Relaxed structures: KAg2AlF6

In KAg2AlF6, one Al atom in 4 was replaced by Hg or Pb. All runs used one cell of 40 atoms, in which the atoms and the lattice relaxed.

KAg2AlF6 (R-3), relaxed in r2SCAN:
{"group": "R-3", "cell": {"a": 5.965, "c": 13.94}, "sites": [["Ag", "6c", 0, 0, 0.2627], ["Al", "3b", 0, 0, 0.5], ["F", "18f", 0.0112, 0.7577, 0.5753], ["K", "3a", 0, 0, 0]]}

KAg2AlF6 (R-3), relaxed in r2SCAN+rVV10:
{"group": "R-3", "cell": {"a": 5.937, "c": 13.733}, "sites": [["Ag", "6c", 0, 0, 0.2598], ["Al", "3b", 0, 0, 0.5], ["F", "18f", 0.0128, 0.7577, 0.576], ["K", "3a", 0, 0, 0]]}

KAg2AlF6 (R-3), relaxed in HSE06:
{"group": "R-3", "cell": {"a": 6.01, "c": 14.302}, "sites": [["Ag", "6c", 0, 0, 0.2653], ["Al", "3b", 0, 0, 0.5], ["F", "18f", 0.0105, 0.759, 0.5738], ["K", "3a", 0, 0, 0]]}

KAg2AlF6 (R-3), relaxed in HSE12:
{"group": "R-3", "cell": {"a": 5.996, "c": 14.245}, "sites": [["Ag", "6c", 0, 0, 0.2655], ["Al", "3b", 0, 0, 0.5], ["F", "18f", 0.0106, 0.7593, 0.574], ["K", "3a", 0, 0, 0]]}

Hg substituting for Al in KAg2AlF6 (R-3), 1 in 4, spin-polarized, relaxed in r2SCAN:
{"group": "R-3", "cell": {"a": 11.688, "c": 15.02}, "sites": [["Ag", "6c", 0, 0, 0.2847], ["Ag", "18f", 0.0362, 0.5097, 0.7629], ["Al", "9d", 0, 0.5, 0.5], ["F", "18f", 0.0056, 0.2834, 0.7878], ["F", "18f", 0.0206, 0.8359, 0.7921], ["F", "18f", 0.0364, 0.1609, 0.6026], ["F", "18f", 0.0876, 0.2437, 0.9356], ["Hg", "3b", 0, 0, 0.5], ["K", "3a", 0, 0, 0], ["K", "9e", 0, 0.5, 0]]}

Hg substituting for Al in KAg2AlF6 (R-3), 1 in 4, spin-polarized, relaxed in PBEsol:
{"group": "R-3", "cell": {"a": 11.67, "c": 15.034}, "sites": [["Ag", "6c", 0, 0, 0.2867], ["Ag", "18f", 0.036, 0.5106, 0.764], ["Al", "9d", 0, 0.5, 0.5], ["F", "18f", 0.0059, 0.2858, 0.7866], ["F", "18f", 0.0201, 0.839, 0.7943], ["F", "18f", 0.0365, 0.1616, 0.6021], ["F", "18f", 0.0846, 0.246, 0.9362], ["Hg", "3b", 0, 0, 0.5], ["K", "3a", 0, 0, 0], ["K", "9e", 0, 0.5, 0]]}

Hg substituting for Al in KAg2AlF6 (R-3), 1 in 4, spin-polarized, relaxed in r2SCAN+rVV10:
{"group": "R-3", "cell": {"a": 11.625, "c": 14.897}, "sites": [["Ag", "6c", 0, 0, 0.2839], ["Ag", "18f", 0.0364, 0.5092, 0.7625], ["Al", "9d", 0, 0.5, 0.5], ["F", "18f", 0.0049, 0.2821, 0.7875], ["F", "18f", 0.0197, 0.8338, 0.7906], ["F", "18f", 0.0366, 0.1612, 0.6033], ["F", "18f", 0.0878, 0.2417, 0.9358], ["Hg", "3b", 0, 0, 0.5], ["K", "3a", 0, 0, 0], ["K", "9e", 0, 0.5, 0]]}

Hg substituting for Al in KAg2AlF6 (R-3), 1 in 4, spin-polarized, relaxed in HSE06:
{"group": "R-3", "cell": {"a": 11.807, "c": 15.216}, "sites": [["Ag", "6c", 0, 0, 0.2856], ["Ag", "18f", 0.0345, 0.5101, 0.7631], ["Al", "9d", 0, 0.5, 0.5], ["F", "18f", 0.0083, 0.2865, 0.7867], ["F", "18f", 0.0226, 0.837, 0.7923], ["F", "18f", 0.0336, 0.1595, 0.6], ["F", "18f", 0.0854, 0.2435, 0.9335], ["Hg", "3b", 0, 0, 0.5], ["K", "3a", 0, 0, 0], ["K", "9e", 0, 0.5, 0]]}

Hg substituting for Al in KAg2AlF6 (R-3), 1 in 4, spin-polarized, relaxed in HSE12:
{"group": "R-3", "cell": {"a": 11.774, "c": 15.162}, "sites": [["Ag", "6c", 0, 0, 0.2857], ["Ag", "18f", 0.0348, 0.5103, 0.7629], ["Al", "9d", 0, 0.5, 0.5], ["F", "18f", 0.0079, 0.2861, 0.7872], ["F", "18f", 0.0228, 0.837, 0.792], ["F", "18f", 0.0334, 0.1592, 0.6001], ["F", "18f", 0.0862, 0.2434, 0.9337], ["Hg", "3b", 0, 0, 0.5], ["K", "3a", 0, 0, 0], ["K", "9e", 0, 0.5, 0]]}

Pb substituting for Al in KAg2AlF6 (R-3), 1 in 4, spin-polarized, relaxed in r2SCAN (doubtful):
{"group": "R-3", "cell": {"a": 11.655, "c": 15.282}, "sites": [["Ag", "6c", 0, 0, 0.2815], ["Ag", "18f", 0.0397, 0.5102, 0.7617], ["Al", "9d", 0, 0.5, 0.5], ["F", "18f", 0.0038, 0.281, 0.7895], ["F", "18f", 0.0194, 0.8336, 0.7922], ["F", "18f", 0.0432, 0.1664, 0.6099], ["F", "18f", 0.0896, 0.242, 0.934], ["K", "3a", 0, 0, 0], ["K", "9e", 0, 0.5, 0], ["Pb", "3b", 0, 0, 0.5]]}

Pb substituting for Al in KAg2AlF6 (R-3), 1 in 4, spin-polarized, relaxed in PBEsol:
{"group": "R-3", "cell": {"a": 11.649, "c": 15.261}, "sites": [["Ag", "6c", 0, 0, 0.284], ["Ag", "18f", 0.0384, 0.5106, 0.7634], ["Al", "9d", 0, 0.5, 0.5], ["F", "18f", 0.0049, 0.2845, 0.7876], ["F", "18f", 0.019, 0.8376, 0.7949], ["F", "18f", 0.042, 0.1669, 0.6084], ["F", "18f", 0.0854, 0.2449, 0.9348], ["K", "3a", 0, 0, 0], ["K", "9e", 0, 0.5, 0], ["Pb", "3b", 0, 0, 0.5]]}

Pb substituting for Al in KAg2AlF6 (R-3), 1 in 4, spin-polarized, relaxed in r2SCAN+rVV10:
{"group": "R-3", "cell": {"a": 11.584, "c": 15.155}, "sites": [["Ag", "6c", 0, 0, 0.28], ["Ag", "18f", 0.0399, 0.5096, 0.761], ["Al", "9d", 0, 0.5, 0.5], ["F", "18f", 0.0025, 0.279, 0.7898], ["F", "18f", 0.0183, 0.8312, 0.7908], ["F", "18f", 0.0437, 0.1665, 0.6109], ["F", "18f", 0.0908, 0.2403, 0.9345], ["K", "3a", 0, 0, 0], ["K", "9e", 0, 0.5, 0], ["Pb", "3b", 0, 0, 0.5]]}

Pb substituting for Al in KAg2AlF6 (R-3), 1 in 4, spin-polarized, relaxed in HSE06:
{"group": "R-3", "cell": {"a": 11.947, "c": 15.099}, "sites": [["Ag", "6c", 0, 0, 0.2707], ["Ag", "18f", 0.0393, 0.5104, 0.7596], ["Al", "9d", 0, 0.5, 0.5], ["F", "18f", 0.0117, 0.2867, 0.7838], ["F", "18f", 0.0244, 0.8283, 0.784], ["F", "18f", 0.0276, 0.158, 0.591], ["F", "18f", 0.0836, 0.2328, 0.93], ["K", "3a", 0, 0, 0], ["K", "9e", 0, 0.5, 0], ["Pb", "3b", 0, 0, 0.5]]}
